Relaxed structures: MgZnSn2O6

In MgZnSn2O6, one Zn atom in 4 was replaced by Al, Cu or Bi. All runs used one cell of 40 atoms, in which the atoms and the lattice relaxed.

Al substituting for Zn in MgZnSn2O6 (R3), 1 in 4, relaxed in PBEsol:
{"group": "R3", "cell": {"a": 10.584, "c": 14.031}, "sites": [["Al", "3a", 0, 0, 0.6475], ["Mg", "3a", 0, 0, 0.3573], ["Mg", "9b", 0.1673, 0.3349, 0.6903], ["O", "9b", 0.0005, 0.6477, 0.2483], ["O", "9b", 0.0061, 0.1533, 0.2513], ["O", "9b", 0.0129, 0.1691, 0.5859], ["O", "9b", 0.0163, 0.8337, 0.0861], ["O", "9b", 0.0164, 0.3347, 0.0874], ["O", "9b", 0.1443, 0.142, 0.7463], ["O", "9b", 0.1647, 0.6823, 0.0839], ["O", "9b", 0.1669, 0.4804, 0.583], ["Sn", "3a", 0, 0, 0.1471], ["Sn", "3a", 0, 0, 0.8577], ["Sn", "9b", 0.1658, 0.8317, 0.4777], ["Sn", "9b", 0.1675, 0.8318, 0.1861], ["Zn", "9b", 0.1675, 0.8316, 0.9704]]}

Cu substituting for Zn in MgZnSn2O6 (R3), 1 in 4, spin-polarized, relaxed in PBEsol:
{"group": "R3", "cell": {"a": 10.574, "c": 14.085}, "sites": [["Cu", "3a", 0, 0, 0.642], ["Mg", "3a", 0, 0, 0.3576], ["Mg", "9b", 0.0004, 0.5003, 0.3569], ["O", "9b", 0.0035, 0.6511, 0.2498], ["O", "9b", 0.0047, 0.1519, 0.2503], ["O", "9b", 0.015, 0.1851, 0.5834], ["O", "9b", 0.0159, 0.8345, 0.086], ["O", "9b", 0.0161, 0.3345, 0.0857], ["O", "9b", 0.1518, 0.1499, 0.7522], ["O", "9b", 0.1649, 0.6816, 0.0853], ["O", "9b", 0.1705, 0.4849, 0.5833], ["Sn", "3a", 0, 0, 0.1474], ["Sn", "3a", 0, 0, 0.8514], ["Sn", "9b", 0.0008, 0.5, 0.1472], ["Sn", "9b", 0.1666, 0.8329, 0.1843], ["Zn", "9b", 0.1668, 0.3338, 0.9692]]}

Bi substituting for Zn in MgZnSn2O6 (R3), 1 in 4, relaxed in PBEsol:
{"group": "R3", "cell": {"a": 10.747, "c": 14.221}, "sites": [["Bi", "3a", 0, 0, 0.6303], ["Mg", "3a", 0, 0, 0.3569], ["Mg", "9b", 0.1694, 0.3441, 0.6912], ["O", "9b", 0.0026, 0.1492, 0.2495], ["O", "9b", 0.0039, 0.8501, 0.7548], ["O", "9b", 0.0054, 0.6514, 0.2502], ["O", "9b", 0.0137, 0.21, 0.5857], ["O", "9b", 0.0167, 0.8369, 0.0848], ["O", "9b", 0.0184, 0.3347, 0.0851], ["O", "9b", 0.1689, 0.6788, 0.0928], ["O", "9b", 0.1718, 0.4877, 0.5829], ["Sn", "3a", 0, 0, 0.1479], ["Sn", "3a", 0, 0, 0.8563], ["Sn", "9b", 0.0058, 0.5044, 0.8482], ["Sn", "9b", 0.1657, 0.3355, 0.4798], ["Zn", "9b", 0.1667, 0.3346, 0.9646]]}
